Relaxed structures: VCrMo2N4

Films of VCrMo2N4 with (11-20) faces were cut to different thicknesses. Each has the bulk's composition, and bare surfaces. The in-plane lattice was held at the bulk's, and all atoms relaxed.

VCrMo2N4 (P-3m1), relaxed in PBE (VASP) (doubtful):
{"group": "P-3m1", "cell": {"a": 2.805, "c": 10.885}, "sites": [["Cr", "1b", 0, 0, 0.5], ["Mo", "2c", 0, 0, 0.2528], ["N", "2d", "1/3", "2/3", 0.385], ["N", "2d", "1/3", "2/3", 0.8814], ["V", "1a", 0, 0, 0]]}

The (11-20) surface of VCrMo2N4 (P-3m1), 4.2 Å film, relaxed in PBE (VASP) (doubtful):
24
Lattice="10.8853 0 0 0 4.8588 0 0 0 15.8054" pbc="T T F"
N 9.469 0.943 6.549
N 6.859 3.916 6.549
N 3.984 0.971 6.586
N 1.459 3.888 6.586
Mo 0.038 2.372 6.651
V 8.164 2.429 6.701
Mo 5.405 2.487 6.651
Cr 2.721 2.429 6.757
Cr 2.721 0 7.903
Mo 5.426 0.029 7.903
V 8.164 0 7.903
N 1.442 1.534 7.903
N 6.861 1.575 7.903
N 4.001 3.324 7.903
N 9.467 3.283 7.903
Mo 0.017 4.83 7.903
Cr 2.721 2.429 9.048
V 8.164 2.429 9.104
N 3.984 0.971 9.22
Mo 0.038 2.372 9.155
Mo 5.405 2.487 9.155
N 1.459 3.888 9.22
N 9.469 0.943 9.256
N 6.859 3.916 9.256

The (11-20) surface of VCrMo2N4 (P-3m1), 5.6 Å film, relaxed in PBE (VASP) (doubtful):
32
Lattice="10.8853 0 0 0 4.8588 0 0 0 17.2081" pbc="T T F"
N 3.976 1.005 6.514
N 1.467 3.853 6.514
N 9.465 0.947 6.568
N 6.863 3.912 6.568
Mo 0.03 2.411 6.741
Mo 5.413 2.447 6.741
V 8.164 2.429 6.762
Cr 2.721 2.429 6.939
Cr 2.721 0 7.66
Mo 5.424 0.031 7.833
V 8.164 0 7.754
Mo 0.019 4.828 7.833
N 6.887 1.589 7.89
N 9.441 3.27 7.89
N 1.457 1.523 7.95
N 3.985 3.336 7.95
N 9.441 0.841 9.318
N 3.985 0.907 9.258
N 1.457 3.952 9.258
N 6.887 4.018 9.318
Mo 0.019 2.398 9.375
Mo 5.424 2.46 9.375
Cr 2.721 2.429 9.548
V 8.164 2.429 9.455
Cr 2.721 0 10.269
V 8.164 0 10.447
Mo 5.413 0.018 10.467
Mo 0.03 4.841 10.467
N 6.863 1.482 10.641
N 9.465 3.376 10.641
N 1.467 1.424 10.694
N 3.976 3.435 10.694

The (11-20) surface of VCrMo2N4 (P-3m1), 7.0 Å film, relaxed in PBE (VASP) (doubtful):
40
Lattice="10.8853 0 0 0 4.8588 0 0 0 18.6108" pbc="T T F"
N 9.463 0.947 6.558
N 3.972 0.963 6.551
N 1.47 3.896 6.551
N 6.865 3.912 6.558
Mo 0.034 2.429 6.659
Mo 5.408 2.43 6.659
V 8.164 2.429 6.705
Cr 2.721 2.429 6.816
Cr 2.721 0 7.713
Mo 5.427 0.003 7.846
V 8.164 0 7.768
Mo 0.016 4.856 7.846
N 1.449 1.576 7.904
N 6.878 1.606 7.873
N 3.994 3.283 7.904
N 9.45 3.253 7.873
N 3.98 0.812 9.305
N 9.46 0.789 9.305
Mo 0.028 2.4 9.305
Cr 2.721 2.429 9.305
V 8.164 2.429 9.305
Mo 5.415 2.459 9.305
N 1.463 4.047 9.305
N 6.868 4.07 9.305
N 1.449 1.576 10.707
N 6.878 1.606 10.738
N 3.994 3.283 10.707
N 9.45 3.253 10.738
Mo 5.427 0.003 10.765
V 8.164 0 10.842
Mo 0.016 4.856 10.765
Cr 2.721 0 10.898
Cr 2.721 2.429 11.795
V 8.164 2.429 11.905
Mo 0.034 2.429 11.952
Mo 5.408 2.43 11.952
N 9.463 0.947 12.053
N 3.972 0.963 12.059
N 1.47 3.896 12.059
N 6.865 3.912 12.053
